Relaxed structures: Pt2SSe3

In a sheet of Pt2SSe3, one Pt atom in 12 (next to 6 Se) was replaced by Al or In. All runs used one cell of 36 atoms, in which the atoms and the in-plane lattice relaxed.

A sheet of Pt2SSe3, relaxed in r2SCAN:
36
Lattice="0 -12.6775 0 10.9822 0 0 0 0 15.7519" pbc="T T F"
Se 1.83 -5.293 6.487
Se 5.491 -5.293 6.487
Se 9.152 -5.293 6.487
Se 0 -2.111 6.477
Se 3.661 -2.111 6.477
Se 7.321 -2.111 6.477
Se 1.83 -11.611 6.609
Se 5.491 -11.611 6.609
Se 9.152 -11.611 6.609
Se 0 -8.453 6.62
Se 3.661 -8.453 6.62
Se 7.321 -8.453 6.62
Pt 1.83 -3.169 7.801
Pt 5.491 -3.169 7.801
Pt 9.152 -3.169 7.801
Pt 0 -6.293 7.868
Pt 3.661 -6.293 7.868
Pt 7.321 -6.293 7.868
Pt 0 -0.045 7.886
Pt 3.661 -0.045 7.886
Pt 7.321 -0.045 7.886
Pt 1.83 -9.508 7.958
Pt 5.491 -9.508 7.958
Pt 9.152 -9.508 7.958
S 0 -4.183 9.017
S 3.661 -4.183 9.017
S 7.321 -4.183 9.017
S 1.83 -1.116 9.05
S 5.491 -1.116 9.05
S 9.152 -1.116 9.05
Se 1.83 -7.332 9.242
Se 5.491 -7.332 9.242
Se 9.152 -7.332 9.242
Se 0 -10.613 9.277
Se 3.661 -10.613 9.277
Se 7.321 -10.613 9.277

A sheet of Pt2SSe3, relaxed in HISS:
36
Lattice="0 -12.5624 0 10.8799 0 0 0 0 15.7519" pbc="T T F"
Se 1.813 -5.242 6.504
Se 5.44 -5.242 6.504
Se 9.067 -5.242 6.504
Se 0 -2.093 6.495
Se 3.627 -2.093 6.495
Se 7.253 -2.093 6.495
Se 1.813 -11.507 6.624
Se 5.44 -11.507 6.624
Se 9.067 -11.507 6.624
Se 0 -8.375 6.632
Se 3.627 -8.375 6.632
Se 7.253 -8.375 6.632
Pt 1.813 -3.14 7.804
Pt 5.44 -3.14 7.804
Pt 9.067 -3.14 7.804
Pt 0 -6.236 7.868
Pt 3.627 -6.236 7.868
Pt 7.253 -6.236 7.868
Pt 0 -0.045 7.887
Pt 3.627 -0.045 7.887
Pt 7.253 -0.045 7.887
Pt 1.813 -9.421 7.955
Pt 5.44 -9.421 7.955
Pt 9.067 -9.421 7.955
S 0 -4.145 9.003
S 3.627 -4.145 9.003
S 7.253 -4.145 9.003
S 1.813 -1.105 9.037
S 5.44 -1.105 9.037
S 9.067 -1.105 9.037
Se 1.813 -7.267 9.224
Se 5.44 -7.267 9.224
Se 9.067 -7.267 9.224
Se 0 -10.517 9.259
Se 3.627 -10.517 9.259
Se 7.253 -10.517 9.259

Al substituting for Pt (next to 6 Se) in a sheet of Pt2SSe3, 1 in 12, relaxed in r2SCAN:
36
Lattice="0 -12.6775 0 10.8211 0 0 0 0 15.7519" pbc="T T F"
Se 3.631 -8.425 6.538
Se 10.797 -8.425 6.538
Se 1.804 -5.276 6.451
Se 5.408 -5.274 6.456
Se 9.02 -5.274 6.456
Se -0.001 -2.08 6.463
Se 3.608 -2.08 6.463
Se 7.214 -2.08 6.467
Se 1.804 -11.613 6.557
Se 5.403 -11.591 6.616
Se 9.025 -11.591 6.616
Se 7.214 -8.449 6.603
Pt 0.009 -6.311 7.843
Pt 3.598 -6.311 7.843
Pt 1.804 -3.169 7.789
Pt 5.406 -3.168 7.793
Pt 9.022 -3.168 7.793
Pt 7.214 -6.296 7.853
Pt 0.01 -0.031 7.906
Pt 3.597 -0.031 7.906
Pt 7.214 -0.039 7.907
Al 1.804 -9.522 7.989
Pt 5.393 -9.505 7.972
Pt 9.035 -9.505 7.972
S 0.002 -4.203 9.015
S 3.605 -4.203 9.015
S 7.214 -4.2 9.021
S 1.804 -1.134 9.064
S 5.406 -1.134 9.072
S 9.022 -1.134 9.072
Se 7.214 -10.619 9.308
Se 1.804 -7.325 9.286
Se 5.4 -7.345 9.251
Se 9.029 -7.345 9.251
Se 3.638 -10.662 9.366
Se 10.79 -10.662 9.366

Al substituting for Pt (next to 6 Se) in a sheet of Pt2SSe3, 1 in 12, relaxed in PBEsol:
36
Lattice="0 -12.6574 0 10.7841 0 0 0 0 15.7519" pbc="T T F"
Se 3.624 -8.41 6.548
Se 10.755 -8.41 6.548
Se 1.797 -5.266 6.46
Se 5.388 -5.266 6.469
Se 8.991 -5.266 6.469
Se 0 -2.069 6.477
Se 3.594 -2.069 6.477
Se 7.189 -2.073 6.482
Se 1.797 -11.595 6.571
Se 5.383 -11.57 6.638
Se 8.996 -11.57 6.638
Se 7.189 -8.438 6.625
Pt 0.011 -6.302 7.839
Pt 3.584 -6.302 7.839
Pt 1.797 -3.165 7.786
Pt 5.387 -3.163 7.791
Pt 8.992 -3.163 7.791
Pt 7.189 -6.285 7.852
Pt 0.012 -0.031 7.911
Pt 3.583 -0.031 7.911
Pt 7.189 -0.039 7.911
Al 1.797 -9.508 7.999
Pt 5.371 -9.489 7.979
Pt 9.008 -9.489 7.979
S 0.004 -4.201 8.989
S 3.591 -4.201 8.989
S 7.189 -4.194 8.995
S 1.797 -1.136 9.044
S 5.386 -1.133 9.052
S 8.993 -1.133 9.052
Se 5.379 -7.332 9.234
Se 9 -7.332 9.234
Se 7.189 -10.603 9.294
Se 1.797 -7.306 9.276
Se 3.632 -10.653 9.364
Se 10.747 -10.653 9.364

In substituting for Pt (next to 6 Se) in a sheet of Pt2SSe3, 1 in 12, spin-polarized, relaxed in r2SCAN:
36
Lattice="0 -12.7315 0 10.9605 0 0 0 0 15.7519" pbc="T T F"
Se 3.79 -8.403 6.533
Se 10.824 -8.403 6.533
Se 1.827 -5.298 6.473
Se 5.487 -5.307 6.456
Se 9.127 -5.307 6.456
Se 0.001 -2.115 6.461
Se 3.653 -2.115 6.461
Se 7.307 -2.108 6.455
Se 1.827 -11.789 6.553
Se 5.48 -11.66 6.615
Se 9.134 -11.66 6.615
Se 7.307 -8.487 6.597
Pt 7.307 -6.327 7.839
Pt 1.827 -3.175 7.789
Pt 5.484 -3.183 7.778
Pt 9.13 -3.183 7.778
Pt 3.667 -6.296 7.853
Pt 10.947 -6.296 7.853
Pt 3.663 -0.064 7.894
Pt 7.307 -0.051 7.885
Pt 10.951 -0.064 7.894
Pt 5.489 -9.556 7.964
Pt 9.125 -9.556 7.964
In 1.827 -9.535 8.138
S 3.662 -4.188 9
S 7.307 -4.214 8.988
S 10.952 -4.188 9
S 5.49 -1.142 9.044
S 9.124 -1.142 9.044
S 1.827 -1.136 9.053
Se 5.483 -7.366 9.23
Se 9.131 -7.366 9.23
Se 7.307 -10.673 9.282
Se 1.827 -7.134 9.343
Se 3.84 -10.79 9.412
Se 10.774 -10.79 9.412

In substituting for Pt (next to 6 Se) in a sheet of Pt2SSe3, 1 in 12, spin-polarized, relaxed in PBEsol:
36
Lattice="0 -12.7087 0 10.9484 0 0 0 0 15.7519" pbc="T T F"
Se 1.825 -5.291 6.493
Se 5.48 -5.305 6.473
Se 9.118 -5.305 6.473
Se 0.003 -2.11 6.476
Se 3.647 -2.11 6.476
Se 7.299 -2.107 6.47
Se 1.825 -11.766 6.575
Se 5.474 -11.638 6.634
Se 9.123 -11.638 6.634
Se 7.299 -8.473 6.618
Se 3.788 -8.389 6.559
Se 10.81 -8.389 6.559
Pt 7.299 -6.315 7.84
Pt 1.825 -3.169 7.787
Pt 5.476 -3.179 7.775
Pt 9.122 -3.179 7.775
Pt 3.662 -6.285 7.857
Pt 10.936 -6.285 7.857
Pt 3.659 -0.063 7.894
Pt 7.299 -0.052 7.883
Pt 10.939 -0.063 7.894
Pt 5.484 -9.538 7.967
Pt 9.114 -9.538 7.967
In 1.825 -9.516 8.161
S 3.656 -4.179 8.974
S 7.299 -4.204 8.958
S 10.942 -4.179 8.974
S 1.825 -1.132 9.026
S 5.483 -1.138 9.016
S 9.115 -1.138 9.016
Se 5.479 -7.353 9.212
Se 9.119 -7.353 9.212
Se 7.299 -10.657 9.264
Se 1.825 -7.103 9.335
Se 3.849 -10.777 9.397
Se 10.749 -10.777 9.397
